Relaxed structures: WTe2

In WTe2, every Te atom was replaced by S or Se. Each began in the structure of WTe2, and the atoms and the lattice relaxed within its symmetry.

WTe2 (P63/mmc), relaxed in rVV10 (VASP):
{"group": "P6_3/mmc", "cell": {"a": 3.606, "c": 14.295}, "sites": [["Te", "4f", "1/3", "2/3", 0.6217], ["W", "2c", "1/3", "2/3", 0.25]]}

WSe2 (P63/mmc), relaxed in rVV10 (VASP):
{"group": "P6_3/mmc", "cell": {"a": 3.36, "c": 13.21}, "sites": [["Se", "4f", "1/3", "2/3", 0.6212], ["W", "2c", "1/3", "2/3", 0.25]]}
